Relaxed structures: TiO2

Biaxial strain was applied to TiO2 in the (001) plane. Positive strain is tensile. The atoms and the rest of the lattice relaxed, so that the only stress is the imposed one.

TiO2 (P42/mnm), -0.5% biaxial strain in the (001) plane, relaxed in PBEsol (Quantum ESPRESSO):
{"group": "P4_2/mnm", "cell": {"a": 4.571, "c": 2.95}, "sites": [["O", "4g", 0.1958, 0.8042, 0], ["Ti", "2b", 0, 0, 0.5]]}

TiO2 (P42/mnm), +0.5% biaxial strain in the (001) plane, relaxed in PBEsol (Quantum ESPRESSO):
{"group": "P4_2/mnm", "cell": {"a": 4.617, "c": 2.931}, "sites": [["O", "4g", 0.1953, 0.8047, 0], ["Ti", "2b", 0, 0, 0.5]]}

TiO2 (P42/mnm), +1% biaxial strain in the (001) plane, relaxed in PBEsol (Quantum ESPRESSO):
{"group": "P4_2/mnm", "cell": {"a": 4.64, "c": 2.922}, "sites": [["O", "4g", 0.1951, 0.8049, 0], ["Ti", "2b", 0, 0, 0.5]]}

TiO2 (P42/mnm), +1% biaxial strain in the (001) plane, other dimensions held, relaxed in PBEsol (Quantum ESPRESSO):
{"group": "P4_2/mnm", "cell": {"a": 4.64, "c": 2.94}, "sites": [["O", "4g", 0.1948, 0.8052, 0], ["Ti", "2b", 0, 0, 0.5]]}
